Relaxed structures: Rh2NiGe

One point defect at a time was put into Rh2NiGe: Ni vacancy; Ge-on-Rh antisite. The perfect cell has 32 atoms. Its lattice was held, and the atoms relaxed.

Rh2NiGe (Fm-3m), spin-polarized, relaxed in r2SCAN+rVV10:
{"group": "Fm-3m", "cell": {"a": 5.898}, "sites": [["Ge", "4b", 0, 0, 0.5], ["Ni", "4a", 0, 0, 0], ["Rh", "8c", 0.25, 0.25, 0.25]]}

A neutral Ni vacancy in Rh2NiGe (Fm-3m), 32-atom cell, spin-polarized, relaxed in r2SCAN:
{"group": "Fm-3m", "cell": {"a": 11.834}, "sites": [["Ge", "8c", 0.25, 0.25, 0.25], ["Ge", "24e", 0, 0, 0.2453], ["Ni", "4b", 0, 0, 0.5], ["Ni", "24d", 0, 0.25, 0.25], ["Rh", "32f", 0.1242, 0.1242, 0.3758], ["Rh", "32f", 0.126, 0.126, 0.126]]}

A neutral Ni vacancy in Rh2NiGe (Fm-3m), 32-atom cell, spin-polarized, relaxed in PBEsol:
{"group": "Fm-3m", "cell": {"a": 11.779}, "sites": [["Ge", "8c", 0.25, 0.25, 0.25], ["Ge", "24e", 0, 0, 0.2476], ["Ni", "4b", 0, 0, 0.5], ["Ni", "24d", 0, 0.25, 0.25], ["Rh", "32f", 0.1247, 0.1247, 0.3753], ["Rh", "32f", 0.1251, 0.1251, 0.1251]]}

A neutral Ni vacancy in Rh2NiGe (Fm-3m), 32-atom cell, spin-polarized, relaxed in r2SCAN+rVV10:
{"group": "Fm-3m", "cell": {"a": 11.797}, "sites": [["Ge", "8c", 0.25, 0.25, 0.25], ["Ge", "24e", 0, 0, 0.2455], ["Ni", "4b", 0, 0, 0.5], ["Ni", "24d", 0, 0.25, 0.25], ["Rh", "32f", 0.1243, 0.1243, 0.3757], ["Rh", "32f", 0.1258, 0.1258, 0.1258]]}

A neutral Ge-on-Rh antisite in Rh2NiGe (Fm-3m), 32-atom cell, spin-polarized, relaxed in r2SCAN:
{"group": "F-43m", "cell": {"a": 11.834}, "sites": [["Ge", "4a", 0, 0, 0], ["Ge", "16e", 0.1268, 0.1268, 0.3732], ["Ge", "16e", 0.1314, 0.1314, 0.8686], ["Ni", "16e", 0.1158, 0.1158, 0.1158], ["Ni", "16e", 0.1239, 0.1239, 0.6239], ["Rh", "4b", 0, 0, 0.5], ["Rh", "4c", 0.25, 0.25, 0.25], ["Rh", "4d", 0.25, 0.25, 0.75], ["Rh", "24f", 0, 0, 0.2529], ["Rh", "24g", 0.0029, 0.25, 0.25]]}

A neutral Ge-on-Rh antisite in Rh2NiGe (Fm-3m), 32-atom cell, spin-polarized, relaxed in PBEsol:
{"group": "F-43m", "cell": {"a": 11.779}, "sites": [["Ge", "4a", 0, 0, 0], ["Ge", "16e", 0.1261, 0.1261, 0.3739], ["Ge", "16e", 0.1316, 0.1316, 0.8684], ["Ni", "16e", 0.1156, 0.1156, 0.1156], ["Ni", "16e", 0.1243, 0.1243, 0.6243], ["Rh", "4b", 0, 0, 0.5], ["Rh", "4c", 0.25, 0.25, 0.25], ["Rh", "4d", 0.25, 0.25, 0.75], ["Rh", "24f", 0, 0, 0.2529], ["Rh", "24g", 0.0032, 0.25, 0.25]]}

A neutral Ge-on-Rh antisite in Rh2NiGe (Fm-3m), 32-atom cell, spin-polarized, relaxed in r2SCAN+rVV10:
{"group": "F-43m", "cell": {"a": 11.797}, "sites": [["Ge", "4a", 0, 0, 0], ["Ge", "16e", 0.1266, 0.1266, 0.3734], ["Ge", "16e", 0.1312, 0.1312, 0.8688], ["Ni", "16e", 0.1159, 0.1159, 0.1159], ["Ni", "16e", 0.124, 0.124, 0.624], ["Rh", "4b", 0, 0, 0.5], ["Rh", "4c", 0.25, 0.25, 0.25], ["Rh", "4d", 0.25, 0.25, 0.75], ["Rh", "24f", 0, 0, 0.2529], ["Rh", "24g", 0.0028, 0.25, 0.25]]}
